Crystal record: RbInNi2F10 (Pmma)

The starting structure is that of RbIn3F10 (Pmma), with the In on one of its sites replaced by Ni.

VASP relaxed the atoms and the lattice in PBE+U, with PBE PAW potentials (F, Ni_pv, Rb_sv, In_d), a 520 eV cutoff, Gaussian smearing of 0.05 eV, U = 6.2 eV on Ni d and 3×3×4 k-points along the computed cell's own vectors. r2SCAN was run once at that geometry, with no U, from the same starting spins. The spins are collinear and spin–orbit coupling is left out, so no moment has an orbital part. An atom's moment is the part within a sphere round it, so the atoms' moments needn't add up to the cell's. In a test, such moments on V to Ni lay typically 0.2 to 0.4 μB from measured ordered moments. In a test, a search of spin orders like the one below ended with antiparallel spins for three in four known antiferromagnets, and with parallel ones for seven in eight ferromagnets.

Computing times, on virtual CPUs of a shared server
Method | k-points | Work | Runs | Total CPU time
PBE+U (VASP) | 3×3×4 | 1 cell of 28 atoms, relaxed | 21 | 41 h
r2SCAN (VASP) | 3×3×4 | 1 cell of 28 atoms, fixed geometry | 1 | 2.1 h
A total includes any relaxation, mostly from another method's geometry, and further runs for band edges, spin states, other properties or references, whose cells and meshes can differ.

The PBE+U formation energy is against the pure elements, each relaxed by the same method but with no U on Ni. It includes the fitted corrections of Wang et al. (2021) that the Materials Project uses: −0.462 eV for each F and −2.541 eV for each Ni. In a test on known compounds, such values lay typically 0.05 eV per atom from measured enthalpies, and over 0.18 in one case of ten. It doesn't show whether the crystal is stable against other compounds.

The crystal is orthorhombic (Pmma). Its 28-atom cell in JSON:
{"lattice_angstrom": [[7.8038, 0.0, 0.0], [0.0, 7.3828, 0.0], [0.0, 0.0, 6.522]], "species": ["F", "F", "F", "F", "F", "F", "F", "F", "F", "F", "F", "F", "F", "F", "F", "F", "F", "F", "F", "F", "Ni", "Ni", "Ni", "Ni", "Rb", "Rb", "In", "In"], "fractional": [[0.0568, 0.2109, 0.2048], [0.4432, 0.7891, 0.2048], [0.9432, 0.2109, 0.7952], [0.5568, 0.7891, 0.7952], [0.4432, 0.2109, 0.2048], [0.0568, 0.7891, 0.2048], [0.5568, 0.2109, 0.7952], [0.9432, 0.7891, 0.7952], [0.0, 0.0, 0.5], [0.5, 0.0, 0.5], [0.75, 0.0, 0.1076], [0.25, 0.0, 0.8924], [0.0167, 0.5, 0.6699], [0.4833, 0.5, 0.6699], [0.9833, 0.5, 0.3301], [0.5167, 0.5, 0.3301], [0.75, 0.7326, 0.4562], [0.75, 0.2674, 0.4562], [0.25, 0.7326, 0.5438], [0.25, 0.2674, 0.5438], [0.5, 0.2692, 0.5], [0.0, 0.7308, 0.5], [0.0, 0.2692, 0.5], [0.5, 0.7308, 0.5], [0.75, 0.5, 0.998], [0.25, 0.5, 0.002], [0.5, 0.0, 0.0], [0.0, 0.0, 0.0]]}

Spin moments in μB, in the same order of atoms:
PBE+U: −0.06 −0.06 −0.06 −0.06 0.06 0.06 0.06 0.06 0.00 0.00 0.00 0.00 0.00 0.00 0.00 0.00 0.00 0.00 0.00 0.00 2.28 2.28 −2.28 −2.28 0.00 0.00 0.00 0.00
r2SCAN: −0.08 −0.08 −0.08 −0.08 0.08 0.08 0.08 0.08 0.00 0.00 0.00 0.00 0.00 0.00 0.00 0.00 0.00 0.00 0.00 0.00 2.12 2.12 −2.12 −2.12 0.00 0.00 0.00 0.00

Net spin moment of the 28-atom cell: PBE+U gives 0.00 μB, r2SCAN gives 0.00 μB
Formation energy: PBE+U gives −2.274 eV/atom
Volume: PBE+U gives 13.42 Å³ per atom

In PBE+U the state given has antiparallel spins that cancel, and a gap at the computed k-points. Its spins started with sizes of 1 μB on Ni. The crystal was first relaxed from a start with parallel spins, and two other patterns of signs were then tried at that geometry. The lower lay 69 meV per atom of Ni below the first state, so it was relaxed in its turn and is the one given. The first had parallel spins, with a net moment of 12.00 μB for this cell. An order that wasn't tried may lie lower. The relaxation kept the symmetry of the atoms and their starting spins. Any distortions of under 0.02 Å were then averaged out.